Relaxed structures from a DFT study of Sb on Zn's site in ZnO (P63mc)

They can include metastable forms, forms that only their symmetry keeps from distorting, and reference structures, such as a clean host or a free molecule. Many lattices were held, and may come from another functional.

A supercell with the defect (36 O, 1 Sb and 35 Zn atoms, charge +1), relaxed in r2SCAN:
72
Lattice="9.7223 0 0 4.8612 8.4198 0 0 0 10.4402" pbc="T T T"
Zn 3.322 1.895 0.003
Zn 6.41 1.897 0.004
Zn 8.088 4.658 0.018
Zn 11.369 4.66 0.018
Zn 9.727 7.471 0.004
Sb 9.731 1.648 0.099
O 3.231 1.888 1.971
O 6.486 1.889 1.972
O 4.859 4.7 1.967
O 8.106 4.694 1.979
O 11.336 4.694 1.979
O 6.485 7.522 1.958
O 9.721 7.494 1.974
O 12.955 7.523 1.959
O 9.719 1.953 2.242
Zn 4.858 0.942 2.595
Zn 3.243 3.765 2.611
Zn 6.474 3.766 2.612
Zn 4.858 6.572 2.586
Zn 8.097 6.568 2.61
Zn 11.343 6.568 2.61
Zn 1.672 0.929 2.699
Zn 8.043 0.929 2.7
Zn 9.72 3.866 2.732
O 4.865 0.935 4.563
O 3.245 3.764 4.582
O 6.484 3.764 4.582
O 8.11 6.547 4.581
O 11.343 6.548 4.582
O 4.864 6.559 4.56
O 1.643 0.933 4.651
O 8.086 0.933 4.651
O 9.727 3.776 4.685
Zn 3.278 1.9 5.202
Zn 6.454 1.9 5.204
Zn 9.727 1.88 5.201
Zn 4.866 4.697 5.213
Zn 6.487 7.459 5.209
Zn 9.727 7.492 5.206
Zn 12.967 7.46 5.21
Zn 8.084 4.697 5.254
Zn 11.371 4.698 5.254
O 9.721 1.83 7.207
O 3.273 1.889 7.173
O 6.446 1.889 7.175
O 4.86 4.683 7.193
O 8.104 4.654 7.237
O 11.338 4.655 7.237
O 6.49 7.439 7.185
O 12.953 7.441 7.187
O 9.721 7.476 7.186
Zn 1.67 0.906 7.675
Zn 8.048 0.907 7.679
Zn 4.858 0.92 7.815
Zn 3.256 3.74 7.826
Zn 6.462 3.74 7.826
Zn 9.721 3.705 7.763
Zn 4.859 6.544 7.823
Zn 8.116 6.534 7.819
Zn 11.326 6.535 7.82
O 1.778 0.897 9.676
O 7.958 0.902 9.681
O 4.867 0.905 9.794
O 9.728 3.571 9.849
O 3.253 3.748 9.811
O 6.478 3.749 9.811
O 8.138 6.495 9.803
O 11.317 6.496 9.803
O 4.865 6.582 9.809
Zn 4.866 4.706 10.434
Zn 6.539 7.428 10.423
Zn 12.917 7.43 10.424

A supercell with the defect (96 O, 1 Sb and 95 Zn atoms, charge +1), relaxed in r2SCAN:
192
Lattice="12.9631 0 0 6.4815 11.2264 0 0 0 15.6603" pbc="T T T"
Zn 3.357 1.895 0.008
Zn 6.482 1.883 0.001
Zn 9.608 1.893 0.006
Zn 11.306 4.671 0.023
Zn 14.621 4.67 0.024
Zn 12.964 7.471 0.004
Sb 12.96 1.642 0.076
O 3.241 1.884 1.977
O 6.482 1.884 1.979
O 9.726 1.883 1.976
O 4.859 4.69 1.975
O 8.105 4.689 1.975
O 11.343 4.69 1.986
O 14.585 4.691 1.986
O 6.482 7.513 1.968
O 9.72 7.496 1.97
O 12.964 7.487 1.981
O 16.207 7.496 1.97
O 8.106 10.329 1.962
O 11.342 10.3 1.974
O 14.585 10.3 1.973
O 17.821 10.329 1.961
O 12.967 1.951 2.192
Zn 4.872 0.939 2.616
Zn 8.093 0.94 2.615
Zn 3.25 3.757 2.63
Zn 6.481 3.757 2.609
Zn 9.714 3.757 2.628
Zn 4.867 6.564 2.603
Zn 8.096 6.564 2.603
Zn 11.335 6.573 2.62
Zn 14.592 6.573 2.621
Zn 6.481 9.38 2.603
Zn 9.723 9.362 2.607
Zn 12.963 9.361 2.606
Zn 16.203 9.363 2.606
Zn 1.68 0.929 2.702
Zn 11.288 0.93 2.701
Zn 12.964 3.863 2.721
O 1.631 0.943 4.647
O 4.86 0.943 4.589
O 8.106 0.944 4.588
O 11.336 0.944 4.646
O 3.242 3.751 4.601
O 6.483 3.752 4.584
O 9.724 3.751 4.6
O 4.863 6.56 4.58
O 8.103 6.56 4.58
O 11.342 6.558 4.593
O 14.587 6.558 4.593
O 6.483 9.372 4.579
O 9.719 9.365 4.582
O 12.964 9.359 4.583
O 16.21 9.365 4.582
O 12.965 3.778 4.671
Zn 6.483 1.882 5.214
Zn 12.965 1.891 5.249
Zn 4.869 4.693 5.22
Zn 8.098 4.693 5.219
Zn 6.483 7.495 5.209
Zn 9.72 7.494 5.22
Zn 12.965 7.492 5.226
Zn 16.209 7.495 5.22
Zn 8.104 10.285 5.243
Zn 11.345 10.294 5.213
Zn 14.584 10.295 5.213
Zn 17.825 10.285 5.243
Zn 3.26 1.888 5.252
Zn 9.707 1.888 5.251
Zn 11.324 4.702 5.261
Zn 14.606 4.702 5.262
O 3.245 1.877 7.225
O 6.481 1.877 7.19
O 9.718 1.877 7.224
O 12.963 1.874 7.23
O 4.864 4.684 7.196
O 8.099 4.684 7.196
O 11.34 4.683 7.232
O 14.587 4.683 7.233
O 6.482 7.485 7.187
O 9.724 7.483 7.197
O 12.963 7.483 7.203
O 16.203 7.484 7.197
O 8.105 10.289 7.216
O 11.345 10.289 7.19
O 14.581 10.29 7.19
O 17.822 10.289 7.215
Zn 1.624 0.935 7.836
Zn 4.872 0.93 7.82
Zn 8.091 0.931 7.819
Zn 11.339 0.935 7.836
Zn 6.481 3.745 7.825
Zn 12.963 3.748 7.848
Zn 3.251 3.752 7.839
Zn 9.712 3.753 7.837
Zn 4.863 6.553 7.826
Zn 8.1 6.553 7.826
Zn 11.342 6.557 7.842
Zn 14.584 6.558 7.842
Zn 6.482 9.348 7.825
Zn 9.731 9.352 7.825
Zn 12.963 9.355 7.824
Zn 16.195 9.352 7.824
O 1.629 0.928 9.826
O 4.874 0.925 9.798
O 8.091 0.925 9.797
O 11.336 0.928 9.825
O 6.483 3.744 9.805
O 12.964 3.736 9.838
O 3.247 3.753 9.817
O 9.719 3.753 9.815
O 11.346 6.542 9.823
O 14.582 6.542 9.823
O 4.863 6.551 9.806
O 8.102 6.551 9.806
O 6.483 9.345 9.802
O 9.736 9.343 9.804
O 12.964 9.346 9.804
O 16.192 9.343 9.803
Zn 3.266 1.876 10.399
Zn 6.483 1.874 10.428
Zn 9.7 1.877 10.397
Zn 12.964 1.859 10.421
Zn 4.871 4.684 10.437
Zn 8.096 4.684 10.437
Zn 11.339 4.676 10.443
Zn 14.59 4.676 10.443
Zn 6.483 7.478 10.437
Zn 9.724 7.477 10.436
Zn 12.964 7.484 10.439
Zn 16.205 7.477 10.435
Zn 8.111 10.267 10.406
Zn 11.35 10.286 10.43
Zn 14.579 10.286 10.429
Zn 17.819 10.266 10.404
O 12.962 1.828 12.433
O 3.279 1.882 12.382
O 6.481 1.876 12.408
O 9.682 1.883 12.379
O 4.866 4.681 12.419
O 8.098 4.681 12.419
O 11.35 4.651 12.443
O 14.577 4.651 12.443
O 6.482 7.479 12.419
O 9.731 7.463 12.419
O 12.963 7.47 12.422
O 16.196 7.462 12.419
O 17.814 10.249 12.391
O 8.112 10.251 12.394
O 11.347 10.282 12.412
O 14.578 10.282 12.411
Zn 1.68 0.904 12.906
Zn 11.28 0.903 12.902
Zn 4.877 0.924 13.03
Zn 8.085 0.924 13.03
Zn 3.259 3.736 13.037
Zn 6.482 3.74 13.041
Zn 9.704 3.736 13.037
Zn 12.963 3.709 12.989
Zn 4.862 6.548 13.043
Zn 8.1 6.548 13.043
Zn 11.348 6.535 13.042
Zn 14.578 6.535 13.041
Zn 6.481 9.348 13.029
Zn 9.739 9.333 13.031
Zn 12.963 9.343 13.041
Zn 16.187 9.333 13.029
O 1.8 0.909 14.909
O 11.156 0.902 14.902
O 4.901 0.914 15.013
O 8.061 0.914 15.012
O 3.252 3.745 15.026
O 6.482 3.747 15.026
O 9.713 3.744 15.026
O 11.361 6.505 15.028
O 14.566 6.504 15.028
O 4.863 6.562 15.027
O 8.101 6.562 15.027
O 9.752 9.324 15.016
O 12.963 9.327 15.023
O 16.172 9.322 15.015
O 6.481 9.39 15.021
O 12.964 3.578 15.079
Zn 6.482 7.501 15.648
Zn 8.153 10.236 15.644
Zn 17.771 10.234 15.643
Zn 4.876 4.698 15.656
Zn 8.089 4.697 15.656
Zn 9.741 7.458 15.653
Zn 16.186 7.457 15.652
Zn 11.36 10.278 15.654
Zn 14.567 10.278 15.653

A supercell with the defect (36 O, 1 Sb and 35 Zn atoms, charge +1), relaxed in HSE06 with r2SCAN's correction to the forces for the k-mesh:
72
Lattice="9.7644 0 0 4.8822 8.4562 0 0 0 10.4873" pbc="T T T"
Zn 3.336 1.903 0.003
Zn 6.437 1.903 0.004
Zn 8.115 4.677 0.021
Zn 11.42 4.677 0.021
Zn 9.769 7.502 0.004
Sb 9.769 1.645 0.094
O 3.249 1.897 1.982
O 6.514 1.897 1.982
O 4.881 4.721 1.978
O 8.139 4.716 1.99
O 11.387 4.716 1.99
O 9.764 7.526 1.984
O 6.515 7.555 1.969
O 13.012 7.555 1.97
O 9.763 1.966 2.217
Zn 4.881 0.946 2.61
Zn 3.259 3.781 2.625
Zn 6.502 3.782 2.625
Zn 4.881 6.602 2.6
Zn 8.134 6.598 2.623
Zn 11.392 6.598 2.624
Zn 1.678 0.937 2.704
Zn 8.084 0.937 2.705
Zn 9.762 3.879 2.732
O 4.886 0.94 4.587
O 3.258 3.779 4.606
O 6.512 3.779 4.605
O 4.886 6.588 4.584
O 8.144 6.577 4.605
O 11.392 6.577 4.605
O 1.648 0.938 4.663
O 8.123 0.939 4.664
O 9.767 3.792 4.695
Zn 3.289 1.906 5.227
Zn 6.484 1.906 5.227
Zn 9.769 1.889 5.218
Zn 4.886 4.717 5.236
Zn 6.515 7.496 5.233
Zn 9.768 7.523 5.233
Zn 13.022 7.496 5.233
Zn 8.12 4.716 5.274
Zn 11.416 4.716 5.274
O 9.764 1.839 7.234
O 3.286 1.895 7.206
O 6.478 1.895 7.206
O 4.882 4.703 7.227
O 6.52 7.477 7.219
O 9.765 7.507 7.224
O 13.009 7.477 7.219
O 8.143 4.673 7.269
O 11.385 4.674 7.27
Zn 1.676 0.913 7.718
Zn 8.086 0.914 7.719
Zn 4.881 0.925 7.85
Zn 9.763 3.717 7.798
Zn 3.27 3.755 7.86
Zn 6.492 3.755 7.86
Zn 4.881 6.573 7.854
Zn 8.151 6.562 7.855
Zn 11.377 6.562 7.856
O 1.773 0.915 9.729
O 8 0.916 9.731
O 4.886 0.91 9.841
O 9.767 3.556 9.91
O 3.267 3.764 9.856
O 6.504 3.764 9.855
O 8.169 6.522 9.851
O 11.368 6.523 9.851
O 4.886 6.609 9.852
Zn 4.886 4.726 10.482
Zn 6.562 7.463 10.472
Zn 12.976 7.464 10.473

A supercell with the defect (36 O, 1 Sb and 35 Zn atoms, charge +1), relaxed in PBEsol with r2SCAN's correction to the forces for the k-mesh:
72
Lattice="9.708 0 0 4.854 8.4074 0 0 0 10.449" pbc="T T T"
Zn 3.271 1.89 0.015
Zn 6.409 1.875 0.005
Zn 8.057 4.726 0.002
Zn 11.373 4.722 0.009
Zn 6.472 7.432 0.015
Zn 12.93 7.413 0.011
Zn 9.704 7.478 0.006
Sb 9.645 1.919 0.07
O 3.232 1.859 1.978
O 6.485 1.855 1.971
O 4.856 4.664 1.969
O 8.103 4.659 1.97
O 11.32 4.659 1.975
O 6.472 7.473 1.979
O 9.707 7.469 1.975
O 12.945 7.474 1.976
O 9.728 1.848 2.225
Zn 4.856 0.925 2.616
Zn 3.241 3.733 2.614
Zn 6.47 3.731 2.606
Zn 4.854 6.526 2.616
Zn 8.093 6.533 2.614
Zn 11.319 6.534 2.61
Zn 1.694 0.883 2.714
Zn 8.031 0.889 2.706
Zn 9.71 3.796 2.707
O 4.854 0.934 4.583
O 3.247 3.737 4.582
O 6.472 3.739 4.575
O 4.861 6.533 4.584
O 8.093 6.544 4.581
O 11.325 6.543 4.576
O 1.641 0.924 4.666
O 8.075 0.925 4.657
O 9.711 3.757 4.657
Zn 3.264 1.885 5.239
Zn 6.45 1.886 5.225
Zn 9.713 1.868 5.21
Zn 4.861 4.67 5.225
Zn 8.067 4.688 5.221
Zn 11.36 4.688 5.22
Zn 6.475 7.446 5.239
Zn 12.949 7.443 5.222
Zn 9.711 7.475 5.216
O 3.236 1.877 7.217
O 6.441 1.879 7.2
O 9.692 1.873 7.216
O 4.851 4.667 7.202
O 8.057 4.685 7.195
O 11.348 4.682 7.192
O 12.942 7.444 7.194
O 6.46 7.461 7.216
O 9.702 7.471 7.193
Zn 1.621 0.926 7.74
Zn 8.05 0.91 7.71
Zn 9.702 3.777 7.698
Zn 4.842 0.922 7.828
Zn 3.238 3.742 7.836
Zn 6.46 3.737 7.835
Zn 4.846 6.525 7.835
Zn 8.089 6.545 7.827
Zn 11.313 6.542 7.825
O 8.007 0.872 9.727
O 9.721 3.858 9.713
O 1.611 0.938 9.784
O 4.832 0.929 9.808
O 3.236 3.738 9.819
O 6.485 3.731 9.818
O 4.853 6.539 9.818
O 8.084 6.564 9.807
O 11.311 6.553 9.804
Zn 4.863 4.668 10.446
